Computed properties of Mn4Co3Ni (Fmm2)

Mn4Co3Ni was modelled from MnCo (Pmma) by replacing 25% of the Co by Ni in an ordered pattern.

The geometry is from PBEsol (420 eV cutoff) under symmetry constraints. Values from the hybrid HSE06 and the machine-learned potential MACE-MPA-0 follow a separate relaxation.

Computing times, on virtual CPUs of a shared AMD EPYC server
Method | k-points | One run
PBEsol | 10×10×10 | 83 s on 1 CPU
r2SCAN | 10×10×10 | 79 s on 1 CPU
HSE06 | 8×8×8 | 72 s on 8 CPUs
MACE-MPA-0 | n/a | under 1 s on 1 CPU
One run is the wall time to compute the 8-atom cell from scratch, at fixed geometry with those k-points, plus any analysis of its bands, orbitals and charges, which differs between methods.

The properties listed below are for a state with no moment on Co, Mn or Ni. The formation energy's elemental references include antiferromagnetic fcc Mn. HSE06 tends to make a metal's bands too wide and its moments too large, so a GGA is often nearer to measurement. The density of states is a broadened average over interpolated bands, and can be 20% or more from the value at the Fermi level itself.

Property | Method and value
Formation energy (eV/atom) | PBEsol gives −0.051, MACE-MPA-0 gives −0.015
Volume per atom (Å³) | PBEsol gives 10.06, HSE06 gives 9.95, MACE-MPA-0 gives 10.93
Bulk modulus (GPa) | MACE-MPA-0 gives 87
Density of states within 0.4 eV of E_F (states/eV per atom) | PBEsol gives 1.26, HSE06 gives 0.52

It has no band gap in PBEsol, and the states at the Fermi level are mainly Mn d and Co d. It has none in HSE06 either. r2SCAN in a DFT program disagrees on the bulk modulus, giving 301 GPa. The force field MEAM disagrees on the bulk modulus, giving 170 GPa.

At 0 K, r2SCAN in a DFT program finds no imaginary vibration at the zone centre. Its PBEsol energy of mixing from MnCo and MnNi in the Pmma structure is +9 meV/atom.

The crystal is orthorhombic (Fmm2). Its primitive cell in POSCAR format:
Mn4Co3Ni
1.0
-3.8954 2.4094 0
3.8954 2.4094 0
0 -2.4094 -4.2871
Mn Ni Co
4 1 3
Direct
0.5456 0.2956 0.8396
0.044 0.794 0.8396
0.4548 0.7048 0.1595
0.9548 0.2048 0.1595
0.5453 0.2953 0.3405
0.0433 0.7933 0.3366
0.9582 0.2041 0.6623
0.4541 0.7082 0.6623